Relaxed structures: In4TeSeS2

In In4TeSeS2, every In atom was replaced by Al or Ga. Each began in the structure of In4TeSeS2, and the atoms and the lattice relaxed within its symmetry.

In4TeSeS2 (Fmm2), unstable to distortion according to a learned potential, relaxed in r2SCAN (VASP):
{"group": "Fmm2", "cell": {"a": 6.83, "b": 11.572, "c": 11.652}, "sites": [["In", "8b", 0.25, 0.25, 0.2607], ["In", "8d", 0.2401, 0, 0.9937], ["S", "8c", 0, 0.1634, 0.9925], ["Se", "4a", 0, 0, 0.3271], ["Te", "4a", 0, 0, 0.6791]]}

Al4TeSeS2 (Fmm2), unstable to distortion according to a learned potential, relaxed in r2SCAN (VASP):
{"group": "Fmm2", "cell": {"a": 5.959, "b": 11.12, "c": 12.055}, "sites": [["Al", "8b", 0.25, 0.25, 0.2876], ["Al", "8d", 0.2401, 0, 0.9866], ["S", "8c", 0, 0.1576, 0.9788], ["Se", "4a", 0, 0, 0.3347], ["Te", "4a", 0, 0, 0.6594]]}

Ga4TeSeS2 (Fmm2), unstable to distortion according to a learned potential, relaxed in r2SCAN (VASP):
{"group": "Fmm2", "cell": {"a": 6.249, "b": 10.937, "c": 11.531}, "sites": [["Ga", "8b", 0.25, 0.25, 0.2801], ["Ga", "8d", 0.2388, 0, 0.9886], ["S", "8c", 0, 0.1606, 0.9839], ["Se", "4a", 0, 0, 0.3302], ["Te", "4a", 0, 0, 0.6646]]}
